Relaxed structures: Gd2Ge2O7

In Gd2Ge2O7, one Ge atom in 8 (site 4 of 4) was replaced by Si, Ga or Sn. All runs used one cell of 44 atoms, in which the atoms and the lattice relaxed.

Gd2Ge2O7 (P1), spin-polarized, relaxed in PBEsol:
44
Lattice="-0.0315 3.8359 -6.241 6.3734 -6.6653 -0.0112 -7.135 -6.8028 0.0109" pbc="T T T"
Gd -0.417 -2.918 -6.239
Gd -0.037 3.816 -6.238
Ge -3.983 -3.694 -6.068
Ge 2.771 -3.625 -6.079
O -3.396 -5.388 -5.825
O 3.358 -5.32 -5.836
O 1.064 -7.822 -5.554
O 1.445 -1.088 -5.554
O -0.324 -5.143 -5.457
O 0.056 1.591 -5.456
O -4.507 -3.671 -4.363
O 2.248 -3.602 -4.374
O -2.887 -7.363 -4.349
O -2.506 -0.629 -4.349
Ge -3.534 -5.635 -4.05
Ge 3.22 -5.566 -4.061
O -0.851 -9.41 -3.929
O -0.47 -2.676 -3.928
O -5.01 -6.138 -3.276
O 1.745 -6.069 -3.287
Gd 1.467 -8.348 -3.147
Ge -1.915 -8.217 -3.117
Gd -6.827 -4.884 -3.134
Gd -0.073 -4.816 -3.145
Gd 1.848 -1.614 -3.147
Ge -1.534 -1.483 -3.117
O -2.357 -4.949 -2.98
O 4.397 -4.88 -2.991
O -0.637 -7.22 -2.402
O -0.257 -0.486 -2.402
O -3.161 -8.962 -2.157
O -2.78 -2.228 -2.156
O 1.087 -10.193 -1.673
O 1.468 -3.459 -1.673
O 1.488 -7.418 -0.952
O -5.266 -7.487 -0.941
Gd -3.099 -4.315 -0.938
Gd 3.655 -4.246 -0.95
O -1.177 -11.298 -0.841
O -0.797 -4.564 -0.841
O -2.64 -6.481 -0.252
O 4.114 -6.412 -0.263
Ge 0.191 -10.384 -0.134
Ge 0.572 -3.65 -0.134

Gd2Ge2O7 (P1), spin-polarized, relaxed in r2SCAN:
44
Lattice="-0.084 3.8934 -6.2181 6.4435 -6.8455 -0.0072 -7.0552 -6.8354 -0.007" pbc="T T T"
Ge -3.989 -3.732 -5.997
Ge 2.76 -3.737 -5.997
O -3.413 -5.435 -5.762
O 3.336 -5.44 -5.762
O 1.171 -7.866 -5.562
O 1.477 -1.025 -5.555
O -0.307 -5.248 -5.47
O -0.001 1.592 -5.462
O -2.753 -7.51 -4.352
O -4.663 -3.568 -4.392
O 2.087 -3.573 -4.392
O -2.447 -0.669 -4.345
Ge -3.355 -5.844 -4.039
Ge 3.394 -5.849 -4.039
O -0.769 -9.547 -3.923
O -0.463 -2.706 -3.916
O -4.854 -6.163 -3.244
O 1.896 -6.168 -3.244
Gd -6.679 -4.858 -3.182
Gd 0.071 -4.863 -3.182
Gd 1.536 -8.483 -3.14
Ge -1.811 -8.383 -3.103
Gd 1.842 -1.643 -3.133
Ge -1.505 -1.542 -3.095
O -2.269 -4.986 -3.032
O 4.48 -4.991 -3.032
O -0.576 -7.337 -2.412
O -0.27 -0.497 -2.405
O -3.061 -9.105 -2.163
O -2.755 -2.265 -2.156
O 1.181 -10.343 -1.683
O 1.487 -3.502 -1.676
Gd -3.068 -4.366 -0.96
Gd 3.682 -4.371 -0.96
O -5.171 -7.573 -0.943
O 1.578 -7.578 -0.943
O -1.05 -11.481 -0.847
O -0.744 -4.641 -0.84
Ge 0.292 -10.538 -0.154
O -2.597 -6.584 -0.228
O 4.152 -6.59 -0.228
Ge 0.598 -3.697 -0.146
Gd -0.312 -6.86 -0.019
Gd -0.006 -0.02 -0.011

Si substituting for Ge (site 4 of 4) in Gd2Ge2O7 (P1), 1 in 8, spin-polarized, relaxed in PBEsol:
44
Lattice="-0.0461 3.8176 -6.1537 6.353 -6.7009 -0.0377 -7.1481 -6.8731 -0.0695" pbc="T T T"
Gd 6.22 -2.925 -6.161
Ge 2.636 -3.568 -6.01
O 3.258 -5.272 -5.858
Ge -4.153 -3.742 -5.94
O -3.349 -5.378 -5.745
O 1.771 -0.907 -5.471
O 0.808 -8.055 -5.437
O -0.362 -5.285 -5.427
O -0.007 1.481 -5.383
O -2.434 -0.581 -4.487
O -2.652 -7.49 -4.353
O -4.76 -3.7 -4.294
O 2.151 -3.623 -4.301
Ge 3.222 -5.619 -4.092
Ge -3.353 -5.851 -4.014
O -0.469 -2.668 -4.049
O -1.088 -9.631 -3.946
O 1.711 -6.179 -3.411
Si -1.957 -8.46 -3.189
O -4.841 -6.222 -3.199
Gd -6.765 -5.012 -3.195
Gd 0.048 -4.75 -3.183
Ge -1.524 -1.471 -3.235
Gd 1.355 -8.438 -3.128
Gd 1.846 -1.608 -3.101
O -2.244 -4.969 -3.014
O 4.359 -4.953 -2.979
O -0.249 -0.494 -2.474
O -0.8 -7.609 -2.392
O -3.174 -9.038 -2.293
O -2.779 -2.218 -2.282
O 1.444 -3.474 -1.708
O 1.139 -10.29 -1.623
O -1.198 -11.397 -0.982
O -5.368 -7.666 -0.959
O 1.379 -7.323 -0.983
Gd -3.007 -4.257 -0.988
Gd 3.662 -4.194 -0.949
O -0.693 -4.729 -0.825
O -2.853 -6.458 -0.284
O 4.039 -6.396 -0.291
Ge 0.143 -10.537 -0.163
Gd -0.671 -7.02 -0.18
Ge 0.623 -3.724 -0.127

Ga substituting for Ge (site 4 of 4) in Gd2Ge2O7 (P1), 1 in 8, spin-polarized, relaxed in PBEsol:
44
Lattice="-0.0479 3.8477 -6.2273 6.3955 -6.6721 0.0146 -7.164 -6.8137 -0.0016" pbc="T T T"
Ge 2.812 -3.665 -6.096
Ge -4.01 -3.669 -6.001
O -3.405 -5.36 -5.789
O 3.399 -5.337 -5.795
O 1.169 -7.777 -5.591
O 1.456 -1.059 -5.569
O -0.338 -5.147 -5.428
O 0.043 1.606 -5.449
O 2.306 -3.609 -4.376
O -3.108 -7.434 -4.324
O -4.568 -3.642 -4.332
O -2.515 -0.555 -4.274
O -0.772 -9.408 -3.987
Ge -3.598 -5.699 -4.024
Ge 3.192 -5.494 -4.012
O -0.489 -2.666 -3.931
O -5.11 -6.115 -3.264
O 1.724 -6.033 -3.259
Gd 1.842 -1.623 -3.173
Gd 1.429 -8.314 -3.131
Ga -1.905 -8.215 -3.143
Gd -6.86 -4.802 -3.147
Gd -0.133 -4.84 -3.114
Ge -1.549 -1.479 -3.097
O -2.423 -4.988 -2.969
O 4.375 -4.793 -2.913
O -0.604 -7.166 -2.385
O -0.259 -0.49 -2.39
O -3.184 -9.2 -2.192
O -2.797 -2.237 -2.144
O 1.052 -10.168 -1.676
O 1.432 -3.465 -1.68
O -5.206 -7.538 -0.975
O 1.52 -7.428 -0.937
Gd -3.148 -4.328 -0.928
O -1.183 -11.331 -0.773
O -0.834 -4.575 -0.81
Gd 3.629 -4.293 -0.783
O 4.173 -6.459 -0.268
O -2.646 -6.497 -0.244
Ge 0.195 -10.396 -0.124
Ge 0.545 -3.654 -0.144
Gd -0.388 -6.783 -0.031
Gd 0.035 -0.047 -0.037

Ga substituting for Ge (site 4 of 4) in Gd2Ge2O7 (P1), 1 in 8, spin-polarized, relaxed in r2SCAN:
44
Lattice="-0.0889 3.9246 -6.2164 6.4723 -6.86 0.0223 -7.0861 -6.8484 0.0134" pbc="T T T"
Ge 2.809 -3.763 -5.953
Ge -3.978 -3.694 -5.96
O -3.439 -5.414 -5.761
O 3.377 -5.454 -5.693
O 1.231 -7.838 -5.551
O 1.423 -1.026 -5.569
O 0.006 1.638 -5.46
O -0.293 -5.228 -5.437
O -4.629 -3.539 -4.361
O 2.144 -3.545 -4.354
O -2.977 -7.532 -4.319
O -2.453 -0.647 -4.287
Ge -3.458 -5.835 -4.023
Ge 3.41 -5.842 -3.965
O -0.704 -9.543 -3.929
O -0.473 -2.709 -3.901
O -4.98 -6.121 -3.254
O 1.911 -6.149 -3.185
Gd -6.755 -4.779 -3.153
Gd 1.793 -1.622 -3.161
Gd 1.519 -8.463 -3.093
Ga -1.766 -8.285 -3.14
Gd 0.036 -4.896 -3.147
Ge -1.522 -1.561 -3.063
O -2.329 -5.022 -3.019
O 4.468 -4.944 -2.945
O -0.493 -7.225 -2.4
O -0.281 -0.521 -2.376
O -3.037 -9.271 -2.147
O -2.771 -2.287 -2.126
O 1.157 -10.342 -1.651
O 1.484 -3.504 -1.661
O -5.114 -7.591 -0.957
Gd -3.097 -4.373 -0.953
O 1.631 -7.61 -0.893
O -0.782 -4.62 -0.822
Gd 3.665 -4.478 -0.804
O -1.062 -11.515 -0.744
O -2.571 -6.622 -0.251
O 4.212 -6.654 -0.189
Ge 0.575 -3.688 -0.152
Ge 0.301 -10.559 -0.11
Gd -0.274 -6.856 -0.024
Gd 0.04 -0.032 -0.028

Sn substituting for Ge (site 4 of 4) in Gd2Ge2O7 (P1), 1 in 8, spin-polarized, relaxed in PBEsol:
44
Lattice="-0.0157 3.8533 -6.2663 6.4414 -6.6524 -0.0009 -7.2263 -6.8048 0.047" pbc="T T T"
Gd -0.31 -2.855 -6.225
Ge -3.949 -3.689 -6.148
Ge 2.875 -3.633 -6.069
O -3.412 -5.374 -5.844
O 3.438 -5.333 -5.804
O 1.129 -7.761 -5.556
O 1.334 -1.097 -5.559
O -0.284 -5.099 -5.459
O 0.071 1.638 -5.476
O -3.221 -7.356 -4.409
O -4.413 -3.655 -4.398
O 2.309 -3.573 -4.38
O -2.585 -0.659 -4.27
Ge -3.696 -5.537 -4.07
Ge 3.253 -5.547 -4.03
O -0.747 -9.394 -3.933
O -0.493 -2.682 -3.914
O -5.164 -6.07 -3.279
O 1.776 -6.019 -3.251
Gd 1.835 -1.583 -3.164
Gd 1.551 -8.318 -3.133
Sn -1.984 -8.09 -3.063
Gd -6.968 -4.854 -3.092
Gd -0.084 -4.815 -3.131
Ge -1.551 -1.505 -3.081
O -2.412 -5.116 -2.963
O 4.439 -4.866 -2.962
O -0.462 -7.095 -2.359
O -0.273 -0.501 -2.378
O -3.363 -8.996 -2.067
O -2.783 -2.296 -2.13
O 1.087 -10.172 -1.667
O 1.454 -3.455 -1.649
O -5.307 -7.421 -0.917
O 1.579 -7.428 -0.917
Gd -3.14 -4.34 -0.94
Gd 3.671 -4.264 -0.905
O -1.199 -11.263 -0.77
O -0.851 -4.527 -0.841
O -2.598 -6.524 -0.317
O 4.201 -6.436 -0.231
Ge 0.213 -10.361 -0.114
Ge 0.526 -3.63 -0.135
Gd -7.194 -6.818 0.041

Sn substituting for Ge (site 4 of 4) in Gd2Ge2O7 (P1), 1 in 8, spin-polarized, relaxed in r2SCAN:
44
Lattice="-0.0567 3.8906 -6.2337 6.4948 -6.7841 -0.0004 -7.2056 -6.8614 0.0051" pbc="T T T"
Gd -0.318 -2.926 -6.216
Ge -3.996 -3.699 -6.102
Ge 2.792 -3.722 -5.972
O -3.487 -5.402 -5.861
O 3.421 -5.397 -5.713
O 1.298 -7.767 -5.55
O 1.337 -1.089 -5.56
O -0.301 -5.243 -5.473
O 0.02 1.606 -5.459
O -3.138 -7.391 -4.446
O -4.434 -3.674 -4.372
O 2.058 -3.536 -4.4
O -2.479 -0.713 -4.315
Ge -3.643 -5.607 -4.085
O -0.701 -9.513 -3.988
Ge 3.424 -5.826 -3.995
O -0.538 -2.769 -3.913
O -5.118 -6.126 -3.317
O 1.936 -6.125 -3.186
Gd 0.031 -4.892 -3.174
Gd 1.839 -1.602 -3.153
Gd 1.57 -8.456 -3.126
Sn -1.934 -8.207 -3.125
Gd -6.9 -4.858 -3.129
Ge -1.547 -1.605 -3.077
O -2.387 -5.134 -2.992
O 4.511 -4.963 -2.982
O -0.434 -7.186 -2.422
O -0.309 -0.575 -2.375
O -3.31 -9.144 -2.17
O -2.801 -2.309 -2.126
O 1.109 -10.324 -1.7
O 1.468 -3.476 -1.639
O 1.599 -7.612 -0.919
O -5.289 -7.457 -0.92
O -0.816 -4.595 -0.855
Gd -3.118 -4.376 -0.939
Gd 3.69 -4.33 -0.893
O -1.106 -11.481 -0.761
O -2.592 -6.613 -0.338
O 4.15 -6.556 -0.18
Ge 0.282 -10.534 -0.133
Ge 0.538 -3.688 -0.147
Gd -0.073 -0.096 -0.056
